Relaxed structures: RuAsP

In RuAsP, one Ru atom in 8 was replaced by Co or Re. All runs used one cell of 24 atoms, in which the atoms and the lattice relaxed.

Co substituting for Ru in RuAsP (Pmn21), 1 in 8, spin-polarized, relaxed in PBE (VASP):
24
Lattice="-5.9064 5.293 0.0014 5.9064 5.293 0.0014 0 -5.2945 -6.0478" pbc="T T T"
P -1.487 -3.053 -5.233
P 1.477 -3.052 -5.204
P -1.467 2.24 -5.232
P 1.477 2.232 -5.245
As 0.01 -0.48 -3.796
As 2.943 -0.48 -3.796
As -3.006 -0.427 -3.793
As 0.052 4.866 -3.792
Ru -1.438 1.413 -3.054
Ru 1.477 1.413 -3.053
Ru 4.392 1.413 -3.054
Co -4.43 1.433 -3.045
P -2.99 3.01 -2.227
P 0.012 3.061 -2.22
P 2.941 3.061 -2.22
P 0.037 8.303 -2.226
As -4.43 5.767 -0.765
As -1.483 5.76 -0.782
As 1.477 5.766 -0.811
As 4.436 5.76 -0.782
Ru -2.971 3.873 -0.034
Ru 0.007 3.875 -0.026
Ru 2.947 3.875 -0.026
Ru 0.017 9.166 -0.033

Re substituting for Ru in RuAsP (Pmn21), 1 in 8, spin-polarized, relaxed in PBE (VASP):
24
Lattice="-5.9159 5.3307 -0.0018 5.9159 5.3307 -0.0018 0 -5.3287 -6.0982" pbc="T T T"
P -1.483 -3.068 -5.283
P 1.479 -3.071 -5.313
P -1.475 2.263 -5.284
P 1.479 2.261 -5.279
As -2.96 -0.479 -3.831
As -0.008 -0.466 -3.836
As 2.966 -0.466 -3.836
As 0.002 4.852 -3.832
Re -4.437 1.431 -3.09
Ru -1.471 1.43 -3.077
Ru 1.479 1.424 -3.082
Ru 4.429 1.43 -3.077
P -2.956 3.082 -2.232
P -0.003 3.068 -2.236
P 2.961 3.068 -2.236
P -0.002 8.413 -2.233
As -4.437 5.796 -0.799
As -1.484 5.801 -0.782
As 1.479 5.801 -0.771
As 4.442 5.801 -0.782
Ru -2.955 3.904 -0.028
Ru -0.011 3.904 -0.036
Ru 2.969 3.904 -0.036
Ru -0.003 9.234 -0.03
